Relaxed structures: In5Al2As5Sb2

In In5Al2As5Sb2, every As atom was replaced by N or P. Each began in the structure of In5Al2As5Sb2, and the atoms and the lattice relaxed within its symmetry.

In5Al2N5Sb2 (R3m), unstable to distortion according to a learned potential, relaxed in PBEsol (VASP):
{"group": "R3m", "cell": {"a": 3.431, "c": 74.444}, "sites": [["Al", "3a", 0, 0, 0.4573], ["Al", "3a", 0, 0, 0.8908], ["In", "3a", 0, 0, 0.0479], ["In", "3a", 0, 0, 0.1884], ["In", "3a", 0, 0, 0.3003], ["In", "3a", 0, 0, 0.5937], ["In", "3a", 0, 0, 0.7546], ["N", "3a", 0, 0, 0.2703], ["N", "3a", 0, 0, 0.4328], ["N", "3a", 0, 0, 0.5637], ["N", "3a", 0, 0, 0.7264], ["N", "3a", 0, 0, 0.8652], ["Sb", "3a", 0, 0, 0.0098], ["Sb", "3a", 0, 0, 0.1487]]}

In5Al2P5Sb2 (R3m), relaxed in PBEsol (VASP):
{"group": "R3m", "cell": {"a": 4.205, "c": 72.29}, "sites": [["Al", "3a", 0, 0, 0.1073], ["Al", "3a", 0, 0, 0.5369], ["In", "3a", 0, 0, 0.2476], ["In", "3a", 0, 0, 0.3965], ["In", "3a", 0, 0, 0.6834], ["In", "3a", 0, 0, 0.818], ["In", "3a", 0, 0, 0.9609], ["P", "3a", 0, 0, 0.14], ["P", "3a", 0, 0, 0.2829], ["P", "3a", 0, 0, 0.4319], ["P", "3a", 0, 0, 0.5696], ["P", "3a", 0, 0, 0.7183], ["Sb", "3a", 0, 0, 0.8569], ["Sb", "3a", 0, 0, 0.9998]]}

In5Al2P5Sb2 (R3m), held on the lattice of In5Al2As5Sb2, relaxed in r2SCAN (VASP):
{"group": "R3m", "cell": {"a": 4.329, "c": 74.256}, "sites": [["Al", "3a", 0, 0, 0.1077], ["Al", "3a", 0, 0, 0.537], ["In", "3a", 0, 0, 0.2475], ["In", "3a", 0, 0, 0.3963], ["In", "3a", 0, 0, 0.6831], ["In", "3a", 0, 0, 0.8182], ["In", "3a", 0, 0, 0.9609], ["P", "3a", 0, 0, 0.14], ["P", "3a", 0, 0, 0.2828], ["P", "3a", 0, 0, 0.4317], ["P", "3a", 0, 0, 0.5694], ["P", "3a", 0, 0, 0.7181], ["Sb", "3a", 0, 0, 0.0001], ["Sb", "3a", 0, 0, 0.8572]]}

In5Al2P5Sb2 (R3m), held on the lattice of In5Al2As5Sb2, relaxed in PBEsol (VASP):
{"group": "R3m", "cell": {"a": 4.318, "c": 73.991}, "sites": [["Al", "3a", 0, 0, 0.463], ["Al", "3a", 0, 0, 0.8925], ["In", "3a", 0, 0, 0.0392], ["In", "3a", 0, 0, 0.1819], ["In", "3a", 0, 0, 0.3167], ["In", "3a", 0, 0, 0.6036], ["In", "3a", 0, 0, 0.7525], ["P", "3a", 0, 0, 0.2818], ["P", "3a", 0, 0, 0.4305], ["P", "3a", 0, 0, 0.5683], ["P", "3a", 0, 0, 0.7171], ["P", "3a", 0, 0, 0.86], ["Sb", "3a", 0, 0, 0.1429], ["Sb", "3a", 0, 0, 0]]}
